Relaxed structures: BN

In BN, a fraction x of the N atoms was replaced by As. Every composition used one cell of 8 atoms with 4 of these sites, and the atoms and the lattice relaxed.

BN (F-43m), relaxed in vdW-DF3-opt2 (Quantum ESPRESSO):
{"group": "F-43m", "cell": {"a": 3.619}, "sites": [["B", "4a", 0, 0, 0], ["N", "4c", 0.25, 0.25, 0.25]]}

BN (F-43m), relaxed in PBEsol0 (VASP):
{"group": "F-43m", "cell": {"a": 3.587}, "sites": [["B", "4a", 0, 0, 0], ["N", "4c", 0.25, 0.25, 0.25]]}

B4AsN3 (P-43m), relaxed in HSE06 (our DFT code):
{"group": "P-43m", "cell": {"a": 3.936}, "sites": [["As", "1a", 0, 0, 0], ["B", "4e", 0.2739, 0.2739, 0.7261], ["N", "3c", 0, 0.5, 0.5]]}

B4AsN3 (P-43m), relaxed in PBEsol+D3(BJ) (GPAW):
{"group": "P-43m", "cell": {"a": 3.925}, "sites": [["As", "1a", 0, 0, 0], ["B", "4e", 0.2747, 0.2747, 0.7253], ["N", "3c", 0, 0.5, 0.5]]}

B4AsN3 (P-43m), relaxed in vdW-DF3-opt2 (Quantum ESPRESSO):
{"group": "P-43m", "cell": {"a": 3.965}, "sites": [["As", "1a", 0, 0, 0], ["B", "4e", 0.274, 0.274, 0.726], ["N", "3c", 0, 0.5, 0.5]]}

B4AsN3 (P-43m), relaxed in r2SCAN+rVV10 (our DFT code):
{"group": "P-43m", "cell": {"a": 3.949}, "sites": [["As", "1a", 0, 0, 0], ["B", "4e", 0.2731, 0.2731, 0.7269], ["N", "3c", 0, 0.5, 0.5]]}

B4AsN3 (P-43m), relaxed in PBEsol0 (VASP):
{"group": "P-43m", "cell": {"a": 3.922}, "sites": [["As", "1a", 0, 0, 0], ["B", "4e", 0.2743, 0.2743, 0.7257], ["N", "3c", 0, 0.5, 0.5]]}

B4AsN3 (P-43m), relaxed in rev-vdW-DF2 (CP2K):
{"group": "P-43m", "cell": {"a": 3.967}, "sites": [["As", "1a", 0, 0, 0], ["B", "4e", 0.2734, 0.2734, 0.7266], ["N", "3c", 0, 0.5, 0.5]]}

B2AsN (P-4m2), relaxed in PBEsol+D3(BJ) (GPAW):
{"group": "P-4m2", "cell": {"a": 2.952, "c": 4.253}, "sites": [["As", "1b", 0.5, 0.5, 0], ["B", "2g", 0, 0.5, 0.3065], ["N", "1d", 0, 0, 0.5]]}

B2AsN (P-4m2), relaxed in vdW-DF3-opt2 (Quantum ESPRESSO):
{"group": "P-4m2", "cell": {"a": 2.993, "c": 4.298}, "sites": [["As", "1b", 0.5, 0.5, 0], ["B", "2g", 0, 0.5, 0.304], ["N", "1d", 0, 0, 0.5]]}

B2AsN (P-4m2), relaxed in PBEsol0 (VASP):
{"group": "P-4m2", "cell": {"a": 2.956, "c": 4.25}, "sites": [["As", "1b", 0.5, 0.5, 0], ["B", "2g", 0, 0.5, 0.3047], ["N", "1d", 0, 0, 0.5]]}

B4As3N (P-43m), relaxed in HSE06 (our DFT code):
{"group": "P-43m", "cell": {"a": 4.498}, "sites": [["As", "3c", 0, 0.5, 0.5], ["B", "4e", 0.2201, 0.2201, 0.7799], ["N", "1a", 0, 0, 0]]}

B4As3N (P-43m), relaxed in PBEsol+D3(BJ) (GPAW):
{"group": "P-43m", "cell": {"a": 4.471}, "sites": [["As", "3c", 0, 0.5, 0.5], ["B", "4e", 0.2188, 0.2188, 0.7812], ["N", "1a", 0, 0, 0]]}

B4As3N (P-43m), relaxed in vdW-DF3-opt2 (Quantum ESPRESSO):
{"group": "P-43m", "cell": {"a": 4.532}, "sites": [["As", "3c", 0, 0.5, 0.5], ["B", "4e", 0.2199, 0.2199, 0.7801], ["N", "1a", 0, 0, 0]]}

B4As3N (P-43m), relaxed in r2SCAN+rVV10 (our DFT code):
{"group": "P-43m", "cell": {"a": 4.508}, "sites": [["As", "3c", 0, 0.5, 0.5], ["B", "4e", 0.2214, 0.2214, 0.7786], ["N", "1a", 0, 0, 0]]}

B4As3N (P-43m), relaxed in PBEsol0 (VASP):
{"group": "P-43m", "cell": {"a": 4.475}, "sites": [["As", "3c", 0, 0.5, 0.5], ["B", "4e", 0.2196, 0.2196, 0.7804], ["N", "1a", 0, 0, 0]]}

B4As3N (P-43m), relaxed in rev-vdW-DF2 (CP2K):
{"group": "P-43m", "cell": {"a": 4.535}, "sites": [["As", "3c", 0, 0.5, 0.5], ["B", "4e", 0.2205, 0.2205, 0.7795], ["N", "1a", 0, 0, 0]]}

BAs (F-43m), relaxed in vdW-DF3-opt2 (Quantum ESPRESSO):
{"group": "F-43m", "cell": {"a": 4.808}, "sites": [["As", "4c", 0.25, 0.25, 0.25], ["B", "4a", 0, 0, 0]]}

BAs (F-43m), relaxed in PBEsol0 (VASP):
{"group": "F-43m", "cell": {"a": 4.745}, "sites": [["As", "4c", 0.25, 0.25, 0.25], ["B", "4a", 0, 0, 0]]}
